Relaxed structures: Ti4NbN5

In Ti4NbN5, every Ti atom was replaced by Cr, Zr or Hf. Each began in the structure of Ti4NbN5, and the atoms and the lattice relaxed within its symmetry.

Cr4NbN5 (Immm), held on the lattice of Ti4NbN5, spin-polarized, relaxed in PBEsol (VASP):
{"group": "Immm", "cell": {"a": 2.993, "b": 4.248, "c": 15.044}, "sites": [["Cr", "4i", 0, 0, 0.1998], ["Cr", "4i", 0, 0, 0.3977], ["N", "2d", 0, 0.5, 0], ["N", "4j", 0, 0.5, 0.1974], ["N", "4j", 0, 0.5, 0.3925], ["Nb", "2a", 0, 0, 0]]}
